CsFe2F5 (C2/c)

The starting structure is that of CsPd2F5 (Imma), with Pd replaced by Fe.

Method
VASP relaxed the atoms and the lattice in PBE+U, with PBE PAW potentials (F, Fe_pv, Cs_sv), a 520 eV cutoff, Gaussian smearing of 0.05 eV, U = 5.3 eV on Fe d and 4×4×4 k-points along the computed cell's own vectors. r2SCAN was run once at that geometry, with no U, from the same starting spins. The spins are collinear and spin–orbit coupling is left out, so no moment has an orbital part. An atom's moment is the part within a sphere round it, so the atoms' moments needn't add up to the cell's. In a test, such moments on V to Ni lay typically 0.2 to 0.4 μB from measured ordered moments. In a test, a search of spin orders like the one below ended with antiparallel spins for three in four known antiferromagnets, and with parallel ones for seven in eight ferromagnets.

Computing times, on virtual CPUs of a shared server
Method | k-points | Work | Runs | Total CPU time
PBE+U (VASP) | 4×4×4 | 1 cell of 16 atoms, relaxed | 25 | 35 h
r2SCAN (VASP) | 4×4×4 | 1 cell of 16 atoms, fixed geometry | 1 | 3.4 h
A total includes any relaxation, mostly from another method's geometry, and further runs for band edges, spin states, other properties or references, whose cells and meshes can differ.

The PBE+U formation energy is against the pure elements, each relaxed by the same method but with no U on Fe. It includes the fitted corrections of Wang et al. (2021) that the Materials Project uses: −0.462 eV for each F and −2.256 eV for each Fe. In a test on known compounds, such values lay typically 0.05 eV per atom from measured enthalpies, and over 0.18 in one case of ten. It doesn't show whether the crystal is stable against other compounds.

Results
Net spin moment of the 16-atom cell: PBE+U gives 0.00 μB, r2SCAN gives 0.00 μB
Formation energy: PBE+U gives −2.680 eV/atom
Volume: PBE+U gives 17.53 Å³ per atom

In PBE+U the state given has antiparallel spins that cancel, and a gap at the computed k-points. Its spins started with sizes of 5 μB on Fe. The crystal was first relaxed from a start with parallel spins, and two other patterns of signs were then tried at that geometry. The lower lay 13 meV per atom of Fe below the first state, so it was relaxed in its turn and is the one given. The first had parallel spins, with a net moment of 16.00 μB for this cell. An order that wasn't tried may lie lower. The relaxation kept the symmetry of the atoms and their starting spins. Any distortions of under 0.02 Å were then averaged out. The crystal started in the space group Imma and ended in C2/c. That change may belong to this one state at 0 K, and need not be seen in a sample.

Structure
The crystal is monoclinic (C2/c). Its 16-atom cell in JSON:
{"lattice_angstrom": [[-3.746, 3.9871, 5.4529], [3.746, -3.9872, 5.4529], [3.1754, 3.4855, -5.4529]], "species": ["F", "F", "F", "F", "F", "F", "F", "F", "F", "F", "Fe", "Fe", "Fe", "Fe", "Cs", "Cs"], "fractional": [[0.3925, 0.1867, 0.9018], [0.4908, 0.332, 0.6286], [0.2033, 0.8621, 0.8714], [0.7849, 0.4907, 0.5982], [0.6075, 0.8133, 0.0982], [0.5092, 0.668, 0.3714], [0.8234, 0.5734, 0.25], [0.1766, 0.4266, 0.75], [0.2151, 0.5093, 0.4018], [0.7967, 0.1379, 0.1286], [0.5, 0.5, 0.5], [0.5, 0.0, 0.0], [0.5, 0.5, 0.0], [0.0, 0.5, 0.5], [0.8824, 0.1324, 0.75], [0.1176, 0.8676, 0.25]]}

Spin moments in μB, in the same order of atoms:
PBE+U: −0.02 0.05 −0.05 0.02 −0.02 0.05 0.00 0.00 0.02 −0.05 3.78 −3.78 3.78 −3.78 0.00 0.00
r2SCAN: −0.04 0.08 −0.08 0.04 −0.04 0.08 0.00 0.00 0.04 −0.08 3.71 −3.71 3.69 −3.69 0.00 0.00